Relaxed structures: CuGaSi2O6

Hydrostatic pressure was applied to CuGaSi2O6. The atoms and the lattice relaxed at each pressure.

CuGaSi2O6 (R3), at 5 GPa, relaxed in HSE06 (VASP):
{"group": "R3", "cell": {"a": 4.718, "c": 13.517}, "sites": [["Cu", "3a", 0, 0, 0.6172], ["Ga", "3a", 0, 0, 0.36], ["O", "9b", 0.0059, 0.6483, 0.4305], ["O", "9b", 0.0738, 0.3454, 0.9094], ["Si", "3a", 0, 0, 0.161], ["Si", "3a", 0, 0, 0.8421]]}

CuGaSi2O6 (R3), at 5 GPa, relaxed in PBEsol (VASP):
{"group": "R3", "cell": {"a": 4.735, "c": 13.497}, "sites": [["Cu", "3a", 0, 0, 0.3859], ["Ga", "3a", 0, 0, 0.6393], ["O", "9b", 0.0121, 0.4034, 0.4229], ["O", "9b", 0.0262, 0.6865, 0.9031], ["Si", "3a", 0, 0, 0.1579], ["Si", "3a", 0, 0, 0.8389]]}

CuGaSi2O6 (R3), at 5 GPa, relaxed in r2SCAN (VASP):
{"group": "R3", "cell": {"a": 4.726, "c": 13.512}, "sites": [["Cu", "3a", 0, 0, 0.3837], ["Ga", "3a", 0, 0, 0.6403], ["O", "9b", 0.012, 0.4055, 0.4235], ["O", "9b", 0.0249, 0.6857, 0.9028], ["Si", "3a", 0, 0, 0.1577], ["Si", "3a", 0, 0, 0.8393]]}

CuGaSi2O6 (R3), at 10 GPa, relaxed in HSE06 (VASP):
{"group": "R3", "cell": {"a": 4.693, "c": 13.393}, "sites": [["Cu", "3a", 0, 0, 0.6177], ["Ga", "3a", 0, 0, 0.3596], ["O", "9b", 0.0061, 0.6482, 0.4301], ["O", "9b", 0.0733, 0.3452, 0.9098], ["Si", "3a", 0, 0, 0.1607], ["Si", "3a", 0, 0, 0.8421]]}

CuGaSi2O6 (R3), at 10 GPa, relaxed in PBEsol (VASP):
{"group": "R3", "cell": {"a": 4.71, "c": 13.36}, "sites": [["Cu", "3a", 0, 0, 0.6146], ["Ga", "3a", 0, 0, 0.3605], ["O", "9b", 0.0066, 0.6466, 0.4297], ["O", "9b", 0.0698, 0.3452, 0.9109], ["Si", "3a", 0, 0, 0.1607], ["Si", "3a", 0, 0, 0.8422]]}

CuGaSi2O6 (R3), at 10 GPa, relaxed in r2SCAN (VASP):
{"group": "R3", "cell": {"a": 4.702, "c": 13.387}, "sites": [["Cu", "3a", 0, 0, 0.6168], ["Ga", "3a", 0, 0, 0.3593], ["O", "9b", 0.0061, 0.6475, 0.4301], ["O", "9b", 0.0718, 0.3451, 0.9103], ["Si", "3a", 0, 0, 0.1604], ["Si", "3a", 0, 0, 0.8424]]}

CuGaSi2O6 (R3), at 20 GPa, relaxed in HSE06 (VASP):
{"group": "R3", "cell": {"a": 4.65, "c": 13.175}, "sites": [["Cu", "3a", 0, 0, 0.3818], ["Ga", "3a", 0, 0, 0.6407], ["O", "9b", 0.0115, 0.4058, 0.4227], ["O", "9b", 0.0254, 0.6855, 0.9039], ["Si", "3a", 0, 0, 0.1579], ["Si", "3a", 0, 0, 0.8398]]}

CuGaSi2O6 (R3), at 20 GPa, relaxed in PBEsol (VASP):
{"group": "R3", "cell": {"a": 4.668, "c": 13.119}, "sites": [["Cu", "3a", 0, 0, 0.6147], ["Ga", "3a", 0, 0, 0.3605], ["O", "9b", 0.0071, 0.646, 0.4288], ["O", "9b", 0.0695, 0.3448, 0.9119], ["Si", "3a", 0, 0, 0.1603], ["Si", "3a", 0, 0, 0.8423]]}

CuGaSi2O6 (R3), at 20 GPa, relaxed in r2SCAN (VASP):
{"group": "R3", "cell": {"a": 4.66, "c": 13.165}, "sites": [["Cu", "3a", 0, 0, 0.6171], ["Ga", "3a", 0, 0, 0.3592], ["O", "9b", 0.0066, 0.647, 0.4293], ["O", "9b", 0.0712, 0.3447, 0.9111], ["Si", "3a", 0, 0, 0.16], ["Si", "3a", 0, 0, 0.8424]]}
